Computed properties of La2NiSiO6 (P-1)

The starting structure is that of LaCoO3 (C2/c), with Co replaced by equal parts of Ni and Si in one ordered arrangement.

How was it computed?
The DFT code relaxed the cell in PBE, with the DFT code's soft PAW datasets, plane waves to 420 eV, Gaussian smearing of 0.1 eV. That geometry also served for the hybrid HSEsol. A copy was also relaxed with the machine-learned potential SevenNet-l3i5.

Computing times, on virtual CPUs of a shared Intel Xeon (Granite Rapids) server
Method | k-points | One run
PBE | 8×8×8 | 1.8 min on 12 CPUs
r2SCAN | 8×8×8 | 1.9 min on 16 CPUs
HSEsol | 4×4×4 | 9.4 min on 12 CPUs
SevenNet-l3i5 | n/a | 1.1 s on 1 CPU
One run is the wall time to compute the 10-atom cell from scratch, at fixed geometry with those k-points, plus any analysis of its bands, orbitals and charges, which differs between methods.

The relaxed crystal lies within 0.1 Å of the higher symmetry C2/m. In a test of crystals so near a higher symmetry, about one in twenty had stopped over 1 meV per atom short of its minimum. Bulk La2NiSiO6 was computed with parallel spins. At its relaxed geometry under PBE, the lower of two antiparallel starts ends within 15 meV per magnetic atom, so the true order is left open.

Where are the atoms?
The crystal is triclinic (P-1). Its primitive cell in JSON:
{"lattice_angstrom": [[5.4057, 0.0156, 0.0116], [2.6801, 4.7021, -0.0158], [2.6806, 1.5451, 4.4721]], "species": ["O", "O", "O", "O", "O", "O", "Si", "Ni", "La", "La"], "fractional": [[0.2277, 0.263, 0.306], [0.7723, 0.737, 0.694], [0.3018, 0.7319, 0.6983], [0.6982, 0.2681, 0.3017], [0.7319, 0.8317, 0.2035], [0.2681, 0.1683, 0.7965], [0.5, 0.0, 0.5], [0.0, 0.5, 0.0], [0.7501, 0.2535, 0.7461], [0.2499, 0.7465, 0.2539]]}

What does the calculation predict?
Property | PBE | HSEsol | SevenNet-l3i5
Band gap (eV) | 1.24 | 4.81 | n/a
Formation energy (eV/atom) | −2.673 | n/a | n/a
Spin moment per atom (μB) | 0.20 | 0.20 | n/a
Volume per atom (Å³) | 11.35 | n/a | 11.39

In PBE the valence edge is mainly Ni d and O p; the conduction edge is mainly Ni d.

What is known of its stability?
At 0 K, SevenNet-l3i5 finds it unstable against strain.